Relaxed structures: TiMoCo2Si2

Films of TiMoCo2Si2 with (100) faces were cut to different thicknesses. Each has the bulk's composition, and bare surfaces. Indices refer to the conventional cell of the ordered crystal (Pmn21). The in-plane lattice was held at the bulk's, and all atoms relaxed.

The (100) surface of TiMoCo2Si2 (Pmn21), 3.6 Å film, relaxed in PBE (VASP):
12
Lattice="6.1219 0 0 0 6.9605 0 0 0 14.7951" pbc="T T F"
Si 2.908 2.63 6.12
Si 5.931 0.696 6.223
Co 0.635 3.002 6.617
Co 3.554 0.446 6.785
Ti 4.448 4.848 6.765
Mo 1.373 5.779 6.993
Mo 4.749 2.299 7.802
Ti 1.674 1.368 8.03
Co 2.567 3.926 8.01
Co 5.487 6.482 8.178
Si 0.191 4.177 8.572
Si 3.214 6.11 8.675

The (100) surface of TiMoCo2Si2 (Pmn21), 5.4 Å film, relaxed in PBE (VASP):
18
Lattice="6.1219 0 0 0 6.9605 0 0 0 16.5901" pbc="T T F"
Si 2.921 2.776 6.324
Si 6.019 0.669 6.362
Co 3.735 0.59 6.534
Co 0.662 2.902 6.517
Ti 4.523 4.935 6.588
Mo 1.416 5.594 6.73
Ti 1.525 1.357 8.295
Mo 4.591 2.137 8.295
Co 2.495 3.905 8.295
Si 0.115 4.112 8.295
Si 3.161 6.293 8.295
Co 5.422 6.43 8.295
Mo 1.416 5.594 9.86
Ti 4.523 4.935 10.002
Co 3.735 0.59 10.056
Co 0.662 2.902 10.073
Si 6.019 0.669 10.228
Si 2.921 2.776 10.266

The (100) surface of TiMoCo2Si2 (Pmn21), 7.2 Å film, relaxed in PBE (VASP):
24
Lattice="6.1219 0 0 0 6.9605 0 0 0 18.3852" pbc="T T F"
Si 5.779 0.716 6.314
Si 3.099 2.588 6.396
Co 0.8 2.757 6.522
Co 3.538 0.338 6.596
Ti 4.429 4.894 6.658
Mo 1.475 5.965 6.737
Co 2.496 4.015 8.134
Ti 1.542 1.26 8.229
Si 0.213 4.269 8.206
Mo 4.782 2.234 8.269
Co 5.401 6.517 8.302
Si 3.185 6.208 8.5
Si 2.936 2.728 9.885
Co 0.721 3.037 10.083
Mo 1.339 5.714 10.116
Si 5.908 0.789 10.179
Ti 4.58 4.741 10.156
Co 3.626 0.535 10.251
Mo 4.647 2.484 11.648
Ti 1.693 1.414 11.727
Co 2.584 3.818 11.79
Co 5.322 6.238 11.864
Si 3.023 6.068 11.989
Si 0.343 4.197 12.072
